Relaxed structures: CuAlSe2

In CuAlSe2, one Cu atom in 8 was replaced by Fe, Te or Pt. All runs used one cell of 32 atoms, in which the atoms and the lattice relaxed.

Fe substituting for Cu in CuAlSe2 (I-42d), 1 in 8, spin-polarized, relaxed in r2SCAN (VASP):
{"group": "I-4", "cell": {"a": 7.924, "c": 22.095}, "sites": [["Al", "4e", 0, 0, 0.2499], ["Al", "4f", 0, 0.5, 0.0004], ["Al", "8g", 0.2489, 0.7492, 0.6245], ["Cu", "2a", 0, 0, 0], ["Cu", "2b", 0, 0, 0.5], ["Cu", "2d", 0, 0.5, 0.75], ["Cu", "8g", 0.2492, 0.7504, 0.875], ["Fe", "2c", 0, 0.5, 0.25], ["Se", "8g", 0.0005, 0.7479, 0.5622], ["Se", "8g", 0.0018, 0.7488, 0.0626], ["Se", "8g", 0.002, 0.2486, 0.8125], ["Se", "8g", 0.002, 0.2469, 0.3132]]}

Fe substituting for Cu in CuAlSe2 (I-42d), 1 in 8, spin-polarized, relaxed in PBEsol (VASP):
{"group": "I-4", "cell": {"a": 7.871, "c": 22.071}, "sites": [["Al", "4e", 0, 0, 0.2498], ["Al", "4f", 0, 0.5, 0], ["Al", "8g", 0.2495, 0.7498, 0.6246], ["Cu", "2a", 0, 0, 0], ["Cu", "2b", 0, 0, 0.5], ["Cu", "2d", 0, 0.5, 0.75], ["Cu", "8g", 0.2493, 0.2497, 0.1253], ["Fe", "2c", 0, 0.5, 0.25], ["Se", "8g", 0.0005, 0.7487, 0.8125], ["Se", "8g", 0.0008, 0.748, 0.3125], ["Se", "8g", 0.0012, 0.2488, 0.0624], ["Se", "8g", 0.0024, 0.2488, 0.5625]]}

Te substituting for Cu in CuAlSe2 (I-42d), 1 in 8, spin-polarized, relaxed in r2SCAN (VASP):
32
Lattice="-5.6271 -5.5698 0.0259 -5.7566 5.6998 0.0019 5.7183 -0.0401 -11.1648" pbc="T T T"
Cu 0.007 -5.521 -11.116
Se 1.461 -1.309 -9.907
Se -1.394 1.542 -9.87
Se -1.484 -4.105 -9.826
Se -4.246 -1.322 -9.827
Al -2.595 -0.092 -8.633
Al 2.806 0.033 -8.48
Cu -0.024 2.889 -8.345
Te 0.416 -3.314 -7.3
Se -1.524 4.338 -7.056
Se 1.394 1.415 -7.012
Se -1.424 -1.391 -6.873
Se -3.422 0.677 -6.563
Cu -3.17 2.992 -5.78
Al -5.79 0.242 -5.64
Al -0.008 0.116 -5.542
Cu -2.949 -2.75 -5.41
Se -4.428 -1.289 -4.15
Se -1.403 1.507 -4.152
Se -4.387 4.352 -4.176
Se -7.233 1.512 -4.108
Cu -2.862 0.046 -2.854
Al -5.807 2.929 -2.802
Al -5.68 -2.707 -2.699
Cu -8.605 0.126 -2.685
Se -4.339 1.515 -1.527
Se -7.159 -1.325 -1.38
Se -1.422 -1.341 -1.435
Se -4.257 -4.114 -1.346
Cu -5.703 0.13 -0.082
Al -2.971 2.843 -0.083
Al -2.843 -2.684 -0.025

Te substituting for Cu in CuAlSe2 (I-42d), 1 in 8, spin-polarized, relaxed in PBEsol (VASP) (doubtful):
32
Lattice="-5.5863 -5.5376 0.0127 -5.6752 5.6265 -0.054 5.5897 0.0218 -11.1475" pbc="T T T"
Cu 5.485 0.113 -11.123
Se 1.319 -1.236 -9.884
Se -1.424 1.571 -9.875
Se -1.534 -3.993 -9.83
Se -4.337 -1.258 -9.84
Al -2.661 -0.047 -8.635
Al 2.724 0.082 -8.473
Cu -0.056 2.872 -8.37
Te -5.309 2.295 -7.477
Se -1.537 4.292 -7.105
Se 1.332 1.465 -7.004
Se -1.441 -1.42 -6.905
Se -3.324 0.699 -6.468
Cu -3.276 3.064 -5.98
Al -5.728 0.21 -5.699
Cu -2.941 -2.722 -5.451
Al -0.037 0.117 -5.528
Se -4.372 -1.293 -4.165
Se -7.177 1.496 -4.195
Se -4.304 4.303 -4.226
Se -1.419 1.509 -4.137
Cu -2.835 0.035 -2.872
Al -5.742 2.894 -2.86
Cu -8.491 0.097 -2.766
Al -5.611 -2.724 -2.7
Se -4.305 1.463 -1.557
Se -7.092 -1.299 -1.414
Se -1.431 -1.293 -1.427
Se -4.207 -4.136 -1.336
Cu -5.658 0.12 -0.112
Al -2.961 2.831 -0.117
Al -2.831 -2.664 -0.014

Pt substituting for Cu in CuAlSe2 (I-42d), 1 in 8, spin-polarized, relaxed in r2SCAN (VASP):
{"group": "I-4", "cell": {"a": 7.927, "c": 22.152}, "sites": [["Al", "4e", 0, 0, 0.2495], ["Al", "4f", 0, 0.5, 0.001], ["Al", "8g", 0.2493, 0.75, 0.6249], ["Cu", "2a", 0, 0, 0], ["Cu", "2b", 0, 0, 0.5], ["Cu", "2d", 0, 0.5, 0.75], ["Cu", "8g", 0.2468, 0.7485, 0.876], ["Pt", "2c", 0, 0.5, 0.25], ["Se", "8g", 0.0019, 0.7492, 0.0628], ["Se", "8g", 0.002, 0.7583, 0.3148], ["Se", "8g", 0.0021, 0.7472, 0.5616], ["Se", "8g", 0.0025, 0.249, 0.8124]]}

Pt substituting for Cu in CuAlSe2 (I-42d), 1 in 8, spin-polarized, relaxed in PBEsol (VASP) (doubtful):
{"group": "I-4", "cell": {"a": 7.853, "c": 22.278}, "sites": [["Al", "4e", 0, 0, 0.25], ["Al", "4f", 0, 0.5, 0.0013], ["Al", "8g", 0.2495, 0.7504, 0.6249], ["Cu", "2a", 0, 0, 0], ["Cu", "2b", 0, 0, 0.5], ["Cu", "2d", 0, 0.5, 0.75], ["Cu", "8g", 0.2442, 0.7479, 0.8767], ["Pt", "2c", 0, 0.5, 0.25], ["Se", "8g", 0.0001, 0.7496, 0.5614], ["Se", "8g", 0.0004, 0.2516, 0.8122], ["Se", "8g", 0.0009, 0.2476, 0.0628], ["Se", "8g", 0.0066, 0.7543, 0.3155]]}
